TiGaAl2 (I4/mmm)

TiGaAl2 was derived from ZrGaAl2 (I4/mmm) by replacing Zr by Ti.

Our DFT code relaxed the cell in r2SCAN, with our DFT code's soft PAW datasets, plane waves to 500 eV, Gaussian smearing of 0.1 eV. A copy was also relaxed with the hybrid HSE06 (our DFT code).

Computing times, on virtual CPUs of a shared AMD EPYC server
Method | k-points | One run
r2SCAN (our DFT code) | 9×9×9 | 17 s on 1 CPU
r2SCAN-L (VASP) | 9×9×9 | not given
SCAN (VASP) | 9×9×9 | not given
HSE06 (our DFT code) | 7×7×7 | 23 s on 2 CPUs
PBEsol+DMFT (w2dynamics) | 14×14×14 | not given
One run is the wall time to compute the 4-atom cell from scratch, at fixed geometry with those k-points, plus any analysis of its bands, orbitals and charges, which differs between methods. DMFT's k-points and times are for primitive cells, which can have fewer atoms, and one run covers its bands and all the iterations of its loop.

The plasma energy is the unscreened one, from the bands' slopes on the Fermi surface, which was sampled on a fine grid of its own, and not on the k-mesh. It is not the plasmon's energy, which is shifted by transitions between bands. Among metals that have been measured, Drude fits to optical data mostly come within 10% of such values for simple and noble metals. They are up to about 40% lower for transition metals and their compounds, and lower still for strongly correlated ones. The mean over directions is a root mean square. The resistivity is only the part that phonons cause in a perfect, ordered crystal, by the Boltzmann equation with harmonic phonons and no thermal expansion. In tests, half of 74 compounds measured 1.1 to 2 times r2SCAN's value, or 1.2 to 2.1 times PBEsol's, in part from their defects. A quarter measured more, carbides often several times as much, and a few about a third less than was computed. The mean over directions is the inverse of the mean conductivity, and is near a polycrystal's value. HSE06 tends to make a metal's bands too wide and its moments too large, so a GGA is often nearer to measurement.

Method | Formation energy (eV/atom) | Volume per atom (Å³) | Resistivity from phonons at 300 K (mean over directions), in μΩ cm | Drude plasma energy (mean over directions), in eV
r2SCAN | −0.447 | 15.61 | 9.9 | 4.61
HSE06 | −0.449 | 15.66 | n/a | n/a

It has no band gap in r2SCAN, and the states at the Fermi level are mainly Ti d. It has none in HSE06 either. Dynamical mean-field theory (PBEsol+DMFT in w2dynamics; U = 3.7 eV and J = 0.57 eV on Ti d) describes the paramagnet at 600 K. Such results depend on U and J. The paramagnet is a Fermi liquid. It has a mass enhancement of 1.1 and no large unscreened d moment.

At 0 K, r2SCAN finds no imaginary vibration in a supercell of 256 atoms.

The crystal is tetragonal (I4/mmm). Its primitive cell in JSON:
{"lattice_angstrom": [[-3.7924, 0.0, 0.0], [0.0, 3.7924, 0.0], [1.8962, -1.8962, -4.3427]], "species": ["Al", "Al", "Ga", "Ti"], "fractional": [[0.75, 0.25, 0.5], [0.25, 0.75, 0.5], [0.5, 0.5, 0.0], [0.0, 0.0, 0.0]]}